MnCu4Cd5 (P4/mmm)

MnCu4Cd5 was built from MnCu4Zn5 (P4/mmm) by replacing Zn by Cd.

Structure relaxed by PBEsol in the program VASP. Relaxed separately: the machine-learned potential PET-OMat-S.

Computing times, on virtual CPUs of a shared Intel Xeon server
Method | k-points | One run
PBEsol (VASP) | 11×11×2 | not given
rSCAN (VASP) | 11×11×2 | not given
MS-PBEl (VASP) | 11×11×2 | not given
PET-OMat-S | n/a | under 1 s on 1 CPU
PBEsol+DMFT (w2dynamics) | 12×12×2 | 6 min on 16 CPUs
One run is the wall time to compute the 10-atom cell from scratch, at fixed geometry with those k-points, plus any analysis of its bands, orbitals and charges, which differs between methods. DMFT's k-points and times are for primitive cells, which can have fewer atoms, and one run covers its bands and all the iterations of its loop.

In a related crystal, the magnetocrystalline anisotropy (positive for an easy axis) still moved with levels on about a quarter more k-points along each axis than its usual fine mesh. The formation energy's elemental references include antiferromagnetic fcc Mn. The anisotropy is the energy with the spins across an axis, as a mean over such directions, less that with them along it. Here that axis is the crystal's main axis of symmetry. It is the spin-orbit part alone, with no dipolar or shape energy, for a perfectly ordered crystal at 0 K, from the magnetic force theorem on a finer k-mesh than the one listed (in the first method, 21×21×4). In tests on 17 metals, PBEsol gave the measured sign for 16, but came within a factor of two for only 10. The spins were started parallel, and another order may lie lower.

The crystal is tetragonal (P4/mmm). Its primitive cell in JSON:
{"lattice_angstrom": [[3.0805, 0.0, 0.0], [0.0, 3.0805, 0.0], [0.0, 0.0, 16.5576]], "species": ["Mn", "Cu", "Cu", "Cu", "Cu", "Cd", "Cd", "Cd", "Cd", "Cd"], "fractional": [[0.0, 0.0, 0.0], [0.0, 0.0, 0.2062], [0.0, 0.0, 0.7938], [0.0, 0.0, 0.4021], [0.0, 0.0, 0.5979], [0.5, 0.5, 0.5], [0.5, 0.5, 0.1083], [0.5, 0.5, 0.8917], [0.5, 0.5, 0.304], [0.5, 0.5, 0.696]]}

Formation energy (eV/atom): PBEsol gives 0.113, PET-OMat-S gives 0.100
Spin moment per atom (μB): PBEsol gives 0.35
Volume per atom (Å³): PBEsol gives 15.71, PET-OMat-S gives 16.61
Magnetocrystalline anisotropy (positive for an easy axis), in meV/atom: PBEsol gives 0.017

It has no band gap in PBEsol. Dynamical mean-field theory (PBEsol+DMFT in w2dynamics; U = 6 eV and J = 0.76 eV on Mn d) describes the paramagnet at 600 K. Such results depend on U and J. The paramagnet is a bad metal, in which d electrons of Mn scatter too strongly to form quasiparticles, so it has no mass enhancement. It has unscreened d moments of up to 3.3 μB.

At 0 K, PET-OMat-S finds it unstable, with imaginary vibration in a supercell of 40 atoms (down to 39i cm⁻¹). In PBEsol it is unstable against its elements.